Relaxed structures: InGa2N3

In InGa2N3, every Ga atom was replaced by Al or Sc. Each began in the structure of InGa2N3, and the atoms and the lattice relaxed within its symmetry.

InAl2N3 (P3m1), relaxed in LDA (ABINIT):
{"group": "P3m1", "cell": {"a": 3.197, "c": 7.944}, "sites": [["Al", "1a", 0, 0, 0.9874], ["Al", "1c", "2/3", "1/3", 0.6769], ["In", "1b", "1/3", "2/3", 0.3297], ["N", "1a", 0, 0, 0.7516], ["N", "1b", "1/3", "2/3", 0.0592], ["N", "1c", "2/3", "1/3", 0.4451]]}

InSc2N3 (P3m1), relaxed in LDA (ABINIT):
{"group": "P3m1", "cell": {"a": 3.436, "c": 8.324}, "sites": [["In", "1b", "1/3", "2/3", 0.3318], ["N", "1a", 0, 0, 0.7499], ["N", "1b", "1/3", "2/3", 0.0742], ["N", "1c", "2/3", "1/3", 0.4239], ["Sc", "1a", 0, 0, 0.9989], ["Sc", "1c", "2/3", "1/3", 0.6713]]}

InAl2N3 (P3m1), held on the lattice of InGa2N3, relaxed in LDA (ABINIT):
{"group": "P3m1", "cell": {"a": 3.258, "c": 8.047}, "sites": [["Al", "1a", 0, 0, 0.9875], ["Al", "1c", "2/3", "1/3", 0.6763], ["In", "1b", "1/3", "2/3", 0.3314], ["N", "1a", 0, 0, 0.7513], ["N", "1b", "1/3", "2/3", 0.0595], ["N", "1c", "2/3", "1/3", 0.444]]}
